Relaxed structures: Cd2ZnS3

In Cd2ZnS3, every S atom was replaced by Se or Te. Each began in the structure of Cd2ZnS3, and the atoms and the lattice relaxed within its symmetry.

Cd2ZnS3 (P3m1), relaxed in r2SCAN:
{"group": "P3m1", "cell": {"a": 4.027, "c": 9.985}, "sites": [["Cd", "1a", 0, 0, 0.9944], ["Cd", "1c", "2/3", "1/3", 0.3443], ["S", "1a", 0, 0, 0.2474], ["S", "1b", "1/3", "2/3", 0.8991], ["S", "1c", "2/3", "1/3", 0.5984], ["Zn", "1b", "1/3", "2/3", 0.6664]]}

Cd2ZnS3 (P3m1), relaxed in r2SCAN+SOC:
{"group": "P3m1", "cell": {"a": 4.026, "c": 9.983}, "sites": [["Cd", "1a", 0, 0, 0.9944], ["Cd", "1c", "2/3", "1/3", 0.3443], ["S", "1a", 0, 0, 0.2474], ["S", "1b", "1/3", "2/3", 0.8992], ["S", "1c", "2/3", "1/3", 0.5983], ["Zn", "1b", "1/3", "2/3", 0.6664]]}

Cd2ZnSe3 (P3m1), relaxed in r2SCAN:
{"group": "P3m1", "cell": {"a": 4.215, "c": 10.427}, "sites": [["Cd", "1a", 0, 0, 0.9948], ["Cd", "1c", "2/3", "1/3", 0.3434], ["Se", "1a", 0, 0, 0.2479], ["Se", "1b", "1/3", "2/3", 0.9006], ["Se", "1c", "2/3", "1/3", 0.5974], ["Zn", "1b", "1/3", "2/3", 0.666]]}

Cd2ZnSe3 (P3m1), relaxed in r2SCAN+SOC:
{"group": "P3m1", "cell": {"a": 4.215, "c": 10.425}, "sites": [["Cd", "1a", 0, 0, 0.9948], ["Cd", "1c", "2/3", "1/3", 0.3434], ["Se", "1a", 0, 0, 0.2479], ["Se", "1b", "1/3", "2/3", 0.9006], ["Se", "1c", "2/3", "1/3", 0.5974], ["Zn", "1b", "1/3", "2/3", 0.6659]]}

Cd2ZnTe3 (P3m1), relaxed in r2SCAN:
{"group": "P3m1", "cell": {"a": 4.525, "c": 11.157}, "sites": [["Cd", "1a", 0, 0, 0.9954], ["Cd", "1c", "2/3", "1/3", 0.3418], ["Te", "1a", 0, 0, 0.2485], ["Te", "1b", "1/3", "2/3", 0.903], ["Te", "1c", "2/3", "1/3", 0.5955], ["Zn", "1b", "1/3", "2/3", 0.6657]]}

Cd2ZnTe3 (P3m1), relaxed in r2SCAN+SOC:
{"group": "P3m1", "cell": {"a": 4.525, "c": 11.158}, "sites": [["Cd", "1a", 0, 0, 0.9955], ["Cd", "1c", "2/3", "1/3", 0.3418], ["Te", "1a", 0, 0, 0.2485], ["Te", "1b", "1/3", "2/3", 0.903], ["Te", "1c", "2/3", "1/3", 0.5955], ["Zn", "1b", "1/3", "2/3", 0.6657]]}

Cd2ZnSe3 (P3m1), held on the lattice of Cd2ZnS3, relaxed in r2SCAN:
{"group": "P3m1", "cell": {"a": 4.027, "c": 9.986}, "sites": [["Cd", "1a", 0, 0, 0.9957], ["Cd", "1c", "2/3", "1/3", 0.3465], ["Se", "1a", 0, 0, 0.2476], ["Se", "1b", "1/3", "2/3", 0.8981], ["Se", "1c", "2/3", "1/3", 0.5997], ["Zn", "1b", "1/3", "2/3", 0.6624]]}

Cd2ZnSe3 (P3m1), held on the lattice of Cd2ZnS3, relaxed in PBEsol:
{"group": "P3m1", "cell": {"a": 3.995, "c": 9.895}, "sites": [["Cd", "1a", 0, 0, 0.9958], ["Cd", "1c", "2/3", "1/3", 0.3466], ["Se", "1a", 0, 0, 0.2478], ["Se", "1b", "1/3", "2/3", 0.8982], ["Se", "1c", "2/3", "1/3", 0.6001], ["Zn", "1b", "1/3", "2/3", 0.6616]]}

Cd2ZnSe3 (P3m1), held on the lattice of Cd2ZnS3, relaxed in r2SCAN+SOC:
{"group": "P3m1", "cell": {"a": 4.026, "c": 9.983}, "sites": [["Cd", "1a", 0, 0, 0.9957], ["Cd", "1c", "2/3", "1/3", 0.3464], ["Se", "1a", 0, 0, 0.2476], ["Se", "1b", "1/3", "2/3", 0.8981], ["Se", "1c", "2/3", "1/3", 0.5997], ["Zn", "1b", "1/3", "2/3", 0.6624]]}
